Relaxed structures: TlGaSeTe

In TlGaSeTe, one Te atom in 8 was replaced by As or Sb. All runs used one cell of 32 atoms, in which the atoms and the lattice relaxed.

TlGaSeTe (P-6m2), relaxed in PBE+D3(BJ):
{"group": "P-6m2", "cell": {"a": 4.129, "c": 16.739}, "sites": [["Ga", "2g", 0, 0, 0.0729], ["Se", "2g", 0, 0, 0.3347], ["Te", "2h", "1/3", "2/3", 0.1474], ["Tl", "2h", "1/3", "2/3", 0.4143]]}

As substituting for Te in TlGaSeTe (P-6m2), 1 in 8, relaxed in PBE+D3(BJ):
{"group": "P3m1", "cell": {"a": 8.238, "c": 16.481}, "sites": [["As", "1a", 0, 0, 0.8533], ["Ga", "1b", "1/3", "2/3", 0.0728], ["Ga", "1b", "1/3", "2/3", 0.9238], ["Ga", "3d", 0.3083, 0.1541, 0.9205], ["Ga", "3d", 0.3314, 0.1657, 0.0704], ["Se", "1b", "1/3", "2/3", 0.3333], ["Se", "1b", "1/3", "2/3", 0.6695], ["Se", "3d", 0.3344, 0.1672, 0.6717], ["Se", "3d", 0.3355, 0.1678, 0.332], ["Te", "1a", 0, 0, 0.1481], ["Te", "3d", 0.501, 0.0019, 0.1462], ["Te", "3d", 0.5013, 0.0026, 0.8539], ["Tl", "1a", 0, 0, 0.4139], ["Tl", "1a", 0, 0, 0.5898], ["Tl", "3d", 0.5005, 0.001, 0.4145], ["Tl", "3d", 0.5008, 0.0016, 0.5894]]}

Sb substituting for Te in TlGaSeTe (P-6m2), 1 in 8, relaxed in PBE+D3(BJ):
{"group": "P3m1", "cell": {"a": 8.287, "c": 16.493}, "sites": [["Ga", "1b", "1/3", "2/3", 0.0736], ["Ga", "1b", "1/3", "2/3", 0.9247], ["Ga", "3d", 0.3196, 0.1598, 0.9219], ["Ga", "3d", 0.3316, 0.1658, 0.0718], ["Sb", "1a", 0, 0, 0.8443], ["Se", "1b", "1/3", "2/3", 0.3329], ["Se", "1b", "1/3", "2/3", 0.6709], ["Se", "3d", 0.3267, 0.1634, 0.6703], ["Se", "3d", 0.3336, 0.1668, 0.3325], ["Te", "1a", 0, 0, 0.1485], ["Te", "3d", 0.5004, 0.0009, 0.1468], ["Te", "3d", 0.5012, 0.0023, 0.8546], ["Tl", "1a", 0, 0, 0.4111], ["Tl", "1a", 0, 0, 0.585], ["Tl", "3d", 0.0002, 0.5001, 0.4146], ["Tl", "3d", 0.5004, 0.0009, 0.5906]]}
